Relaxed structures: HfZrSi2O8

In HfZrSi2O8, one Hf atom in 4 was replaced by Nb, Ta or Bi. All runs used one cell of 48 atoms, in which the atoms and the lattice relaxed.

Nb substituting for Hf in HfZrSi2O8 (I-4m2), 1 in 4, spin-polarized, relaxed in PBE:
{"group": "I-42m", "cell": {"a": 9.427, "c": 12.003}, "sites": [["Hf", "2a", 0, 0, 0], ["Hf", "4d", 0, 0.5, 0.25], ["Nb", "2b", 0, 0, 0.5], ["O", "8i", 0.0902, 0.0902, 0.6555], ["O", "8i", 0.0917, 0.0917, 0.1607], ["O", "8i", 0.1574, 0.1574, 0.9653], ["O", "8i", 0.1586, 0.1586, 0.465], ["O", "16j", 0.0915, 0.4082, 0.0908], ["O", "16j", 0.1565, 0.3405, 0.7842], ["Si", "4c", 0, 0.5, 0], ["Si", "4e", 0, 0, 0.2513], ["Si", "8i", 0.2497, 0.2497, 0.8748], ["Zr", "8i", 0.2499, 0.2499, 0.624]]}

Ta substituting for Hf in HfZrSi2O8 (I-4m2), 1 in 4, spin-polarized, relaxed in PBE:
{"group": "I-42m", "cell": {"a": 9.425, "c": 12.002}, "sites": [["Hf", "2a", 0, 0, 0], ["Hf", "4d", 0, 0.5, 0.25], ["O", "8i", 0.09, 0.09, 0.655], ["O", "8i", 0.0916, 0.0916, 0.1607], ["O", "8i", 0.1576, 0.1576, 0.9654], ["O", "8i", 0.1581, 0.1581, 0.4648], ["O", "16j", 0.0915, 0.4083, 0.0908], ["O", "16j", 0.1565, 0.3405, 0.7843], ["Si", "4c", 0, 0.5, 0], ["Si", "4e", 0, 0, 0.2513], ["Si", "8i", 0.2499, 0.2499, 0.8749], ["Ta", "2b", 0, 0, 0.5], ["Zr", "8i", 0.2499, 0.2499, 0.6241]]}

Bi substituting for Hf in HfZrSi2O8 (I-4m2), 1 in 4, spin-polarized, relaxed in PBE:
{"group": "I-42m", "cell": {"a": 9.485, "c": 12.102}, "sites": [["Bi", "2b", 0, 0, 0.5], ["Hf", "2a", 0, 0, 0], ["Hf", "4d", 0, 0.5, 0.25], ["O", "8i", 0.0918, 0.0918, 0.1578], ["O", "8i", 0.0948, 0.0948, 0.6672], ["O", "8i", 0.1548, 0.1548, 0.9627], ["O", "8i", 0.1663, 0.1663, 0.4688], ["O", "16j", 0.0902, 0.4078, 0.091], ["O", "16j", 0.1569, 0.3413, 0.2847], ["Si", "4c", 0, 0.5, 0], ["Si", "4e", 0, 0, 0.2472], ["Si", "8i", 0.2465, 0.2465, 0.8735], ["Zr", "8i", 0.2481, 0.2481, 0.1254]]}
